Crystal record: Ag2Cu2In3Sn (Pmm2)

This crystal was modelled from Au2Cu2In3Sn (Pmm2; itself made from Au4In3Sn by substitution) by replacing Au by Ag.

How was it computed?
Structure relaxed by PBE in a DFT program. Relaxed separately: the machine-learned potential PET-OMat-S and r2SCAN.

Computing times, on virtual CPUs of a shared Intel Xeon (Granite Rapids) server
Method | k-points | One run
PBE | 11×10×4 | 4 min on 2 CPUs
r2SCAN | 11×10×4 | 90 s on 4 CPUs
PET-OMat-S | n/a | under 1 s on 1 CPU
One run is the wall time to compute the 8-atom cell from scratch, at fixed geometry with those k-points, plus any analysis of its bands, orbitals and charges, which differs between methods.

The density of states is a broadened average over interpolated bands, and can be 20% or more from the value at the Fermi level itself.

Where are the atoms?
The crystal is orthorhombic (Pmm2). Its primitive cell in extended XYZ format, in Å:
8
Lattice="-3.5907 0 0 0 -4.3325 0 0 0 10.4221" pbc="T T T"
Cu 0 -2.166 5.923
Cu 0 0 4.482
In 0 -2.166 8.662
In 0 0 1.728
In -1.795 0 6.64
Sn -1.795 -2.166 3.822
Ag -1.795 -2.166 0.9
Ag -1.795 0 9.53

What does the calculation predict?
Formation energy (eV/atom): PBE gives 0.017, PET-OMat-S gives 0.014, r2SCAN gives 0.031
Volume per atom (Å³): PBE gives 20.27, PET-OMat-S gives 20.29, r2SCAN gives 19.47
Bulk modulus (GPa): PET-OMat-S gives 56
Density of states at E_F (states/eV per atom): PBE gives 0.33, r2SCAN gives 0.30

It has no band gap in PBE.

What is known of its stability?
At 0 K, PET-OMat-S finds it unstable, with imaginary vibration in a supercell of 32 atoms (down to 34i cm⁻¹).